Relaxed structures: Ti2MoAu

One point defect at a time was put into Ti2MoAu: Mo-on-Ti antisite; Ti-on-Mo antisite; Au vacancy. The perfect cell has 32 atoms. Its lattice was held, and the atoms relaxed.

Ti2MoAu (P4/mmm), relaxed in PBEsol:
{"group": "P4/mmm", "cell": {"a": 3.203, "c": 6.18}, "sites": [["Au", "1d", 0.5, 0.5, 0.5], ["Mo", "1c", 0.5, 0.5, 0], ["Ti", "2g", 0, 0, 0.2314]]}

Ti2MoAu (P4/mmm), relaxed in r2SCAN+rVV10:
{"group": "P4/mmm", "cell": {"a": 3.218, "c": 6.212}, "sites": [["Au", "1d", 0.5, 0.5, 0.5], ["Mo", "1c", 0.5, 0.5, 0], ["Ti", "2g", 0, 0, 0.2319]]}

A neutral Mo-on-Ti antisite in Ti2MoAu (P4/mmm), 32-atom cell, relaxed in r2SCAN:
{"group": "I4mm", "cell": {"a": 9.127, "c": 12.478}, "sites": [["Au", "8d", 0, 0.2498, 0.7502], ["Au", "8d", 0, 0.2513, 0.251], ["Mo", "2a", 0, 0, 0.1081], ["Mo", "8d", 0, 0.2486, 0.0008], ["Mo", "8d", 0, 0.2501, 0.5001], ["Ti", "2a", 0, 0, 0.3811], ["Ti", "2a", 0, 0, 0.6149], ["Ti", "2a", 0, 0, 0.8849], ["Ti", "4b", 0, 0.5, 0.1162], ["Ti", "4b", 0, 0.5, 0.3852], ["Ti", "8c", 0.249, 0.249, 0.6161], ["Ti", "8c", 0.25, 0.25, 0.8839]]}

A neutral Mo-on-Ti antisite in Ti2MoAu (P4/mmm), 32-atom cell, relaxed in PBEsol:
{"group": "I4mm", "cell": {"a": 9.059, "c": 12.361}, "sites": [["Au", "8d", 0, 0.2498, 0.7501], ["Au", "8d", 0, 0.251, 0.2509], ["Mo", "2a", 0, 0, 0.1091], ["Mo", "8d", 0, 0.249, 0.0007], ["Mo", "8d", 0, 0.2501, 0.5001], ["Ti", "2a", 0, 0, 0.3813], ["Ti", "2a", 0, 0, 0.6151], ["Ti", "2a", 0, 0, 0.8848], ["Ti", "4b", 0, 0.5, 0.1163], ["Ti", "4b", 0, 0.5, 0.3849], ["Ti", "8c", 0.2492, 0.2492, 0.6162], ["Ti", "8c", 0.25, 0.25, 0.8839]]}

A neutral Mo-on-Ti antisite in Ti2MoAu (P4/mmm), 32-atom cell, relaxed in r2SCAN+rVV10:
{"group": "I4mm", "cell": {"a": 9.101, "c": 12.423}, "sites": [["Au", "8d", 0, 0.2498, 0.7502], ["Au", "8d", 0, 0.2515, 0.2509], ["Mo", "2a", 0, 0, 0.1089], ["Mo", "8d", 0, 0.2485, 0.0009], ["Mo", "8d", 0, 0.2502, 0.5], ["Ti", "2a", 0, 0, 0.3808], ["Ti", "2a", 0, 0, 0.6151], ["Ti", "2a", 0, 0, 0.8844], ["Ti", "4b", 0, 0.5, 0.1165], ["Ti", "4b", 0, 0.5, 0.3849], ["Ti", "8c", 0.249, 0.249, 0.6164], ["Ti", "8c", 0.25, 0.25, 0.8836]]}

A neutral Ti-on-Mo antisite in Ti2MoAu (P4/mmm), 32-atom cell, relaxed in r2SCAN:
{"group": "I4/mmm", "cell": {"a": 9.127, "c": 12.478}, "sites": [["Au", "4d", 0, 0.5, 0.25], ["Au", "4e", 0, 0, 0.2459], ["Au", "8f", 0.25, 0.25, 0.25], ["Mo", "2b", 0, 0, 0.5], ["Mo", "4c", 0, 0.5, 0], ["Mo", "8h", 0.2477, 0.2477, 0], ["Ti", "2a", 0, 0, 0], ["Ti", "16n", 0, 0.2482, 0.3844], ["Ti", "16n", 0, 0.2567, 0.1175]]}

A neutral Ti-on-Mo antisite in Ti2MoAu (P4/mmm), 32-atom cell, relaxed in PBEsol:
{"group": "I4/mmm", "cell": {"a": 9.059, "c": 12.361}, "sites": [["Au", "4d", 0, 0.5, 0.25], ["Au", "4e", 0, 0, 0.2464], ["Au", "8f", 0.25, 0.25, 0.25], ["Mo", "2b", 0, 0, 0.5], ["Mo", "4c", 0, 0.5, 0], ["Mo", "8h", 0.2481, 0.2481, 0], ["Ti", "2a", 0, 0, 0], ["Ti", "16n", 0, 0.2483, 0.3843], ["Ti", "16n", 0, 0.2558, 0.1174]]}

A neutral Ti-on-Mo antisite in Ti2MoAu (P4/mmm), 32-atom cell, relaxed in r2SCAN+rVV10:
{"group": "I4/mmm", "cell": {"a": 9.101, "c": 12.423}, "sites": [["Au", "4d", 0, 0.5, 0.25], ["Au", "4e", 0, 0, 0.2461], ["Au", "8f", 0.25, 0.25, 0.25], ["Mo", "2b", 0, 0, 0.5], ["Mo", "4c", 0, 0.5, 0], ["Mo", "8h", 0.2477, 0.2477, 0], ["Ti", "2a", 0, 0, 0], ["Ti", "16n", 0, 0.2482, 0.384], ["Ti", "16n", 0, 0.2565, 0.1179]]}

A neutral Au vacancy in Ti2MoAu (P4/mmm), 32-atom cell, relaxed in r2SCAN:
{"group": "I4/mmm", "cell": {"a": 9.127, "c": 12.478}, "sites": [["Au", "2b", 0, 0, 0.5], ["Au", "4c", 0, 0.5, 0], ["Au", "8h", 0.2491, 0.2491, 0], ["Mo", "4d", 0, 0.5, 0.25], ["Mo", "4e", 0, 0, 0.2514], ["Mo", "8f", 0.25, 0.25, 0.25], ["Ti", "16n", 0, 0.2443, 0.1331], ["Ti", "16n", 0, 0.2511, 0.3653]]}

A neutral Au vacancy in Ti2MoAu (P4/mmm), 32-atom cell, relaxed in PBEsol:
{"group": "I4/mmm", "cell": {"a": 9.059, "c": 12.361}, "sites": [["Au", "2b", 0, 0, 0.5], ["Au", "4c", 0, 0.5, 0], ["Au", "8h", 0.25, 0.25, 0.5], ["Mo", "4d", 0, 0.5, 0.25], ["Mo", "4e", 0, 0, 0.2514], ["Mo", "8f", 0.25, 0.25, 0.25], ["Ti", "16n", 0, 0.244, 0.1325], ["Ti", "16n", 0, 0.251, 0.3652]]}

A neutral Au vacancy in Ti2MoAu (P4/mmm), 32-atom cell, relaxed in r2SCAN+rVV10:
{"group": "I4/mmm", "cell": {"a": 9.101, "c": 12.423}, "sites": [["Au", "2b", 0, 0, 0.5], ["Au", "4c", 0, 0.5, 0], ["Au", "8h", 0.2494, 0.2494, 0], ["Mo", "4d", 0, 0.5, 0.25], ["Mo", "4e", 0, 0, 0.2513], ["Mo", "8f", 0.25, 0.25, 0.25], ["Ti", "16n", 0, 0.2442, 0.1325], ["Ti", "16n", 0, 0.251, 0.3656]]}
